Relaxed structures: RhC6N6H3

Biaxial strain was applied to RhC6N6H3 in the (0001) plane. Positive strain is tensile. The atoms and the rest of the lattice relaxed, so that the only stress is the imposed one.

RhC6N6H3 (P-31m), relaxed in PBEsol (VASP):
{"group": "P-31m", "cell": {"a": 6.668, "c": 5.71}, "sites": [["C", "6k", 0, 0.2413, 0.2036], ["H", "3g", 0, 0.5, 0.5], ["N", "6k", 0, 0.378, 0.3302], ["Rh", "1a", 0, 0, 0]]}

RhC6N6H3 (P-31m), relaxed in rVV10 (our DFT code) (doubtful: it relaxed to a cell whose proportions differ from the given one's by over 8%):
{"group": "P-31m", "cell": {"a": 6.52, "c": 5.941}, "sites": [["C", "6k", 0, 0.2497, 0.2014], ["H", "3g", 0, 0.5, 0.5], ["N", "6k", 0, 0.3856, 0.3277], ["Rh", "1a", 0, 0, 0]]}

RhC6N6H3 (P-31m), -2.4% biaxial strain in the (0001) plane, relaxed in HSE06 (our DFT code):
{"group": "P-31m", "cell": {"a": 6.552, "c": 5.819}, "sites": [["C", "6k", 0, 0.246, 0.2034], ["H", "3g", 0, 0.5, 0.5], ["N", "6k", 0, 0.3799, 0.3307], ["Rh", "1a", 0, 0, 0]]}

RhC6N6H3 (P-31m), -2.4% biaxial strain in the (0001) plane, relaxed in PBEsol (VASP):
{"group": "P-31m", "cell": {"a": 6.509, "c": 5.862}, "sites": [["C", "6k", 0, 0.2449, 0.2011], ["H", "3g", 0, 0.5, 0.5], ["N", "6k", 0, 0.3814, 0.3293], ["Rh", "1a", 0, 0, 0]]}

RhC6N6H3 (P-31m), -2.4% biaxial strain in the (0001) plane, relaxed in r2SCAN (our DFT code):
{"group": "P-31m", "cell": {"a": 6.444, "c": 5.922}, "sites": [["C", "6k", 0, 0.2491, 0.2013], ["H", "3g", 0, 0.5, 0.5], ["N", "6k", 0, 0.3844, 0.3286], ["Rh", "1a", 0, 0, 0]]}

RhC6N6H3 (P-31m), -2.4% biaxial strain in the (0001) plane, relaxed in rVV10 (our DFT code):
{"group": "P-31m", "cell": {"a": 6.365, "c": 6.083}, "sites": [["C", "6k", 0, 0.2536, 0.1994], ["H", "3g", 0, 0.5, 0.5], ["N", "6k", 0, 0.3887, 0.3275], ["Rh", "1a", 0, 0, 0]]}

RhC6N6H3 (P-31m), -1.2% biaxial strain in the (0001) plane, relaxed in HSE06 (our DFT code):
{"group": "P-31m", "cell": {"a": 6.633, "c": 5.741}, "sites": [["C", "6k", 0, 0.2442, 0.2045], ["H", "3g", 0, 0.5, 0.5], ["N", "6k", 0, 0.3784, 0.331], ["Rh", "1a", 0, 0, 0]]}

RhC6N6H3 (P-31m), -1.2% biaxial strain in the (0001) plane, relaxed in PBEsol (VASP):
{"group": "P-31m", "cell": {"a": 6.589, "c": 5.787}, "sites": [["C", "6k", 0, 0.243, 0.2023], ["H", "3g", 0, 0.5, 0.5], ["N", "6k", 0, 0.3796, 0.3298], ["Rh", "1a", 0, 0, 0]]}

RhC6N6H3 (P-31m), -1.2% biaxial strain in the (0001) plane, relaxed in r2SCAN (our DFT code):
{"group": "P-31m", "cell": {"a": 6.524, "c": 5.848}, "sites": [["C", "6k", 0, 0.2472, 0.2024], ["H", "3g", 0, 0.5, 0.5], ["N", "6k", 0, 0.3829, 0.3287], ["Rh", "1a", 0, 0, 0]]}

RhC6N6H3 (P-31m), -1.2% biaxial strain in the (0001) plane, relaxed in rVV10 (our DFT code):
{"group": "P-31m", "cell": {"a": 6.443, "c": 6.012}, "sites": [["C", "6k", 0, 0.2516, 0.2003], ["H", "3g", 0, 0.5, 0.5], ["N", "6k", 0, 0.3872, 0.3276], ["Rh", "1a", 0, 0, 0]]}

RhC6N6H3 (P-31m), +1.2% biaxial strain in the (0001) plane, relaxed in HSE06 (our DFT code):
{"group": "P-31m", "cell": {"a": 6.794, "c": 5.581}, "sites": [["C", "6k", 0, 0.2409, 0.2071], ["H", "3g", 0, 0.5, 0.5], ["N", "6k", 0, 0.3755, 0.3317], ["Rh", "1a", 0, 0, 0]]}

RhC6N6H3 (P-31m), +1.2% biaxial strain in the (0001) plane, relaxed in PBEsol (VASP):
{"group": "P-31m", "cell": {"a": 6.749, "c": 5.628}, "sites": [["C", "6k", 0, 0.2396, 0.2049], ["H", "3g", 0, 0.5, 0.5], ["N", "6k", 0, 0.3765, 0.3306], ["Rh", "1a", 0, 0, 0]]}

RhC6N6H3 (P-31m), +1.2% biaxial strain in the (0001) plane, relaxed in r2SCAN (our DFT code):
{"group": "P-31m", "cell": {"a": 6.682, "c": 5.694}, "sites": [["C", "6k", 0, 0.2436, 0.2049], ["H", "3g", 0, 0.5, 0.5], ["N", "6k", 0, 0.3798, 0.3292], ["Rh", "1a", 0, 0, 0]]}

RhC6N6H3 (P-31m), +1.2% biaxial strain in the (0001) plane, relaxed in rVV10 (our DFT code) (doubtful: it relaxed to a cell whose proportions differ from the given one's by over 8%):
{"group": "P-31m", "cell": {"a": 6.6, "c": 5.866}, "sites": [["C", "6k", 0, 0.2477, 0.2026], ["H", "3g", 0, 0.5, 0.5], ["N", "6k", 0, 0.3839, 0.328], ["Rh", "1a", 0, 0, 0]]}

RhC6N6H3 (P-31m), +2.4% biaxial strain in the (0001) plane, relaxed in HSE06 (our DFT code):
{"group": "P-31m", "cell": {"a": 6.874, "c": 5.498}, "sites": [["C", "6k", 0, 0.2393, 0.2085], ["H", "3g", 0, 0.5, 0.5], ["N", "6k", 0, 0.3741, 0.3322], ["Rh", "1a", 0, 0, 0]]}

RhC6N6H3 (P-31m), +2.4% biaxial strain in the (0001) plane, relaxed in PBEsol (VASP):
{"group": "P-31m", "cell": {"a": 6.829, "c": 5.545}, "sites": [["C", "6k", 0, 0.2379, 0.2063], ["H", "3g", 0, 0.5, 0.5], ["N", "6k", 0, 0.3749, 0.3312], ["Rh", "1a", 0, 0, 0]]}

RhC6N6H3 (P-31m), +2.4% biaxial strain in the (0001) plane, relaxed in r2SCAN (our DFT code):
{"group": "P-31m", "cell": {"a": 6.761, "c": 5.615}, "sites": [["C", "6k", 0, 0.2419, 0.2062], ["H", "3g", 0, 0.5, 0.5], ["N", "6k", 0, 0.3782, 0.3296], ["Rh", "1a", 0, 0, 0]]}

RhC6N6H3 (P-31m), +2.4% biaxial strain in the (0001) plane, relaxed in rVV10 (our DFT code) (doubtful: it relaxed to a cell whose proportions differ from the given one's by over 8%):
{"group": "P-31m", "cell": {"a": 6.678, "c": 5.791}, "sites": [["C", "6k", 0, 0.2458, 0.2038], ["H", "3g", 0, 0.5, 0.5], ["N", "6k", 0, 0.3822, 0.3283], ["Rh", "1a", 0, 0, 0]]}

RhC6N6H3 (P-31m), +2.4% biaxial strain in the (0001) plane, other dimensions held, relaxed in HSE06 (our DFT code):
{"group": "P-31m", "cell": {"a": 6.874, "c": 5.663}, "sites": [["C", "6k", 0, 0.2396, 0.2094], ["H", "3g", 0, 0.5, 0.5], ["N", "6k", 0, 0.3711, 0.3356], ["Rh", "1a", 0, 0, 0]]}

RhC6N6H3 (P-31m), +2.4% biaxial strain in the (0001) plane, other dimensions held, relaxed in PBEsol (VASP):
{"group": "P-31m", "cell": {"a": 6.829, "c": 5.709}, "sites": [["C", "6k", 0, 0.2377, 0.2074], ["H", "3g", 0, 0.5, 0.5], ["N", "6k", 0, 0.371, 0.3355], ["Rh", "1a", 0, 0, 0]]}

RhC6N6H3 (P-31m), +2.4% biaxial strain in the (0001) plane, other dimensions held, relaxed in r2SCAN (our DFT code):
{"group": "P-31m", "cell": {"a": 6.761, "c": 5.772}, "sites": [["C", "6k", 0, 0.2418, 0.2073], ["H", "3g", 0, 0.5, 0.5], ["N", "6k", 0, 0.3742, 0.334], ["Rh", "1a", 0, 0, 0]]}

RhC6N6H3 (P-31m), +2.4% biaxial strain in the (0001) plane, other dimensions held, relaxed in rVV10 (our DFT code):
{"group": "P-31m", "cell": {"a": 6.678, "c": 5.939}, "sites": [["C", "6k", 0, 0.2456, 0.2052], ["H", "3g", 0, 0.5, 0.5], ["N", "6k", 0, 0.3777, 0.333], ["Rh", "1a", 0, 0, 0]]}
